Relaxed structures: BN

In BN, a fraction x of the B atoms was replaced by Al. Every composition used one cell of 12 atoms with 6 of these sites, and the atoms and the lattice relaxed.

Al2BN3 (Amm2), unstable to distortion according to a learned potential, relaxed in rVV10:
{"group": "Amm2", "cell": {"a": 6.284, "b": 8.819, "c": 5.074}, "sites": [["Al", "4d", 0, 0.165, 0.808], ["Al", "4e", 0.5, 0.1653, 0.1901], ["B", "2a", 0, 0, 0.3128], ["B", "2b", 0.5, 0, 0.6892], ["N", "2a", 0, 0, 0.5996], ["N", "2b", 0.5, 0, 0.9785], ["N", "4d", 0, 0.1456, 0.1656], ["N", "4e", 0.5, 0.1461, 0.5462]]}
